Relaxed structures: CsHClF

Biaxial strain was applied to CsHClF in the (010) plane. Positive strain is tensile. Indices refer to the conventional cell of the ordered crystal (Ima2). The atoms and the rest of the lattice relaxed, so that the only stress is the imposed one.

CsHClF (Ima2), -0.5% biaxial strain in the (010) plane, relaxed in PBEsol (VASP):
{"group": "Ima2", "cell": {"a": 8.284, "b": 6.934, "c": 6.656}, "sites": [["Cl", "4b", 0.25, 0.6214, 0.1055], ["Cs", "4a", 0, 0, 0.2163], ["F", "4b", 0.25, 0.1662, 0.8931], ["H", "4b", 0.25, 0.0598, 0.7851]]}

CsHClF (Ima2), -1% biaxial strain in the (010) plane, relaxed in PBEsol (VASP):
{"group": "Ima2", "cell": {"a": 8.242, "b": 6.969, "c": 6.623}, "sites": [["Cl", "4b", 0.25, 0.621, 0.1077], ["Cs", "4a", 0, 0, 0.2156], ["F", "4b", 0.25, 0.1692, 0.892], ["H", "4b", 0.25, 0.0621, 0.7847]]}

CsHClF (Ima2), -1.5% biaxial strain in the (010) plane, relaxed in PBEsol (VASP) (doubtful):
{"group": "Ima2", "cell": {"a": 8.201, "b": 7.005, "c": 6.589}, "sites": [["Cl", "4b", 0.25, 0.6206, 0.1099], ["Cs", "4a", 0, 0, 0.2149], ["F", "4b", 0.25, 0.1719, 0.891], ["H", "4b", 0.25, 0.0642, 0.7842]]}

CsHClF (Ima2), -1.5% biaxial strain in the (010) plane, other dimensions held, relaxed in PBEsol (VASP):
{"group": "Ima2", "cell": {"a": 8.201, "b": 6.897, "c": 6.589}, "sites": [["Cl", "4b", 0.25, 0.62, 0.1083], ["Cs", "4a", 0, 0, 0.2144], ["F", "4b", 0.25, 0.1733, 0.8926], ["H", "4b", 0.25, 0.0647, 0.7848]]}
